Relaxed structures: CaSeO4

One point defect at a time was put into CaSeO4: O vacancy; Ca vacancy. The perfect cell has 24 atoms. Its lattice was held, and the atoms relaxed.

A neutral O vacancy in CaSeO4 (I41/a), 24-atom cell, relaxed in PBEsol (VASP):
23
Lattice="-2.5272 -2.5272 -5.7943 2.5272 2.5272 -5.7943 5.0543 -5.0543 0" pbc="T T T"
O 1.212 -0.625 -9.574
Se 2.507 0.003 -8.709
O 3.177 -6.306 -7.858
O 3.209 -1.218 -7.82
O 1.873 1.234 -7.783
O 1.804 -3.88 -7.737
O 4.375 -3.834 -6.782
O 0.712 -1.205 -6.668
Ca -2.381 -2.486 -5.938
Se 5.079 -5.001 -5.817
Ca 2.506 -2.629 -5.799
Se 5.043 -0.061 -5.748
O 3.842 -5.678 -4.917
O 3.784 -0.716 -4.879
O 1.222 0.816 -4.925
O 1.2 -4.532 -4.764
O 1.173 -1.838 -3.852
O 3.711 -3.181 -3.745
Se 5.093 -2.47 -3.008
Ca 2.536 -0.031 -2.887
Ca 2.651 -4.929 -2.831
O 1.899 -1.332 -0.854
O 3.197 -3.858 -0.783

A neutral Ca vacancy in CaSeO4 (I41/a), 24-atom cell, spin-polarized, relaxed in PBEsol (VASP):
23
Lattice="-2.5272 -2.5272 -5.7943 2.5272 2.5272 -5.7943 5.0543 -5.0543 0" pbc="T T T"
O 3.737 -4.384 -9.647
O 1.282 -0.656 -9.547
Ca 0 -2.527 -8.677
Se 2.527 0 -8.65
O 3.21 -6.267 -7.801
O 1.844 -3.842 -7.801
O 3.164 -1.238 -7.729
O 1.89 1.238 -7.729
O 4.483 -3.905 -6.73
O 0.781 -1.315 -6.674
Ca 2.412 -7.46 -5.797
Ca 2.642 -2.649 -5.797
Se 0.09 -0.052 -5.798
Se 4.965 0.052 -5.798
O 3.911 -5.782 -4.919
O 1.144 -4.327 -4.919
O 3.747 -0.644 -4.895
O 1.308 0.644 -4.895
O 3.845 -3.198 -3.853
O 1.245 -1.871 -3.753
Se 5.054 -2.527 -2.945
O 3.098 -3.676 -0.936
O 1.747 -1.212 -0.879
